Relaxed structures: SiGe

Biaxial strain was applied to SiGe in the (10-10) plane. Positive strain is tensile. The atoms and the rest of the lattice relaxed, so that the only stress is the imposed one.

SiGe (P-6m2), relaxed in PBEsol (GPAW):
{"group": "P-6m2", "cell": {"a": 3.915, "c": 6.457}, "sites": [["Ge", "2h", "1/3", "2/3", 0.1912], ["Si", "2g", 0, 0, 0.3169]]}

SiGe (P-6m2), relaxed in AM05 (VASP):
{"group": "P-6m2", "cell": {"a": 3.905, "c": 6.443}, "sites": [["Ge", "2h", "1/3", "2/3", 0.1912], ["Si", "2g", 0, 0, 0.3165]]}

SiGe (P-6m2), -0.5% biaxial strain in the (10-10) plane, relaxed in r2SCAN (VASP):
{"group": "Amm2", "cell": {"a": 6.42, "b": 3.886, "c": 6.779}, "sites": [["Ge", "4c", 0.1913, 0, 0.6663], ["Si", "4c", 0.3165, 0, 0.3337]]}

SiGe (P-6m2), -0.5% biaxial strain in the (10-10) plane, relaxed in PBEsol (GPAW):
{"group": "Amm2", "cell": {"a": 6.425, "b": 3.895, "c": 6.797}, "sites": [["Ge", "4c", 0.1914, 0, 0.6663], ["Si", "4c", 0.3166, 0, 0.3337]]}

SiGe (P-6m2), -0.5% biaxial strain in the (10-10) plane, relaxed in LDA (CP2K):
{"group": "Amm2", "cell": {"a": 6.346, "b": 3.842, "c": 6.702}, "sites": [["Ge", "4c", 0.1907, 0, 0.6663], ["Si", "4c", 0.3161, 0, 0.3337]]}

SiGe (P-6m2), -1% biaxial strain in the (10-10) plane, relaxed in r2SCAN (VASP):
{"group": "Amm2", "cell": {"a": 6.388, "b": 3.867, "c": 6.793}, "sites": [["Ge", "4c", 0.1915, 0, 0.666], ["Si", "4c", 0.3163, 0, 0.334]]}

SiGe (P-6m2), -1% biaxial strain in the (10-10) plane, relaxed in PBEsol (GPAW):
{"group": "Amm2", "cell": {"a": 6.393, "b": 3.876, "c": 6.813}, "sites": [["Ge", "4c", 0.1916, 0, 0.6659], ["Si", "4c", 0.3164, 0, 0.3341]]}

SiGe (P-6m2), -1% biaxial strain in the (10-10) plane, relaxed in LDA (CP2K):
{"group": "Amm2", "cell": {"a": 6.315, "b": 3.822, "c": 6.717}, "sites": [["Ge", "4c", 0.1909, 0, 0.666], ["Si", "4c", 0.3158, 0, 0.334]]}

SiGe (P-6m2), -1.5% biaxial strain in the (10-10) plane, relaxed in r2SCAN (VASP):
{"group": "Amm2", "cell": {"a": 6.355, "b": 3.847, "c": 6.807}, "sites": [["Ge", "4c", 0.1917, 0, 0.6656], ["Si", "4c", 0.316, 0, 0.3344]]}

SiGe (P-6m2), -1.5% biaxial strain in the (10-10) plane, relaxed in PBEsol (GPAW):
{"group": "Amm2", "cell": {"a": 6.361, "b": 3.856, "c": 6.831}, "sites": [["Ge", "4c", 0.1919, 0, 0.6655], ["Si", "4c", 0.3161, 0, 0.3345]]}

SiGe (P-6m2), -1.5% biaxial strain in the (10-10) plane, relaxed in AM05 (VASP):
{"group": "Amm2", "cell": {"a": 6.346, "b": 3.847, "c": 6.81}, "sites": [["Ge", "4c", 0.1919, 0, 0.6656], ["Si", "4c", 0.3157, 0, 0.3344]]}

SiGe (P-6m2), -1.5% biaxial strain in the (10-10) plane, relaxed in LDA (CP2K):
{"group": "Amm2", "cell": {"a": 6.283, "b": 3.803, "c": 6.732}, "sites": [["Ge", "4c", 0.1911, 0, 0.6656], ["Si", "4c", 0.3155, 0, 0.3344]]}

SiGe (P-6m2), -1.5% biaxial strain in the (10-10) plane, other dimensions held, relaxed in r2SCAN (VASP):
{"group": "Amm2", "cell": {"a": 6.355, "b": 3.847, "c": 6.765}, "sites": [["Ge", "4c", 0.1914, 0, 0.6659], ["Si", "4c", 0.3162, 0, 0.3341]]}

SiGe (P-6m2), -1.5% biaxial strain in the (10-10) plane, other dimensions held, relaxed in PBEsol (GPAW):
{"group": "Amm2", "cell": {"a": 6.361, "b": 3.856, "c": 6.781}, "sites": [["Ge", "4c", 0.1916, 0, 0.6659], ["Si", "4c", 0.3163, 0, 0.3341]]}

SiGe (P-6m2), -1.5% biaxial strain in the (10-10) plane, other dimensions held, relaxed in LDA (CP2K):
{"group": "Amm2", "cell": {"a": 6.283, "b": 3.803, "c": 6.687}, "sites": [["Ge", "4c", 0.1909, 0, 0.6659], ["Si", "4c", 0.3157, 0, 0.3341]]}
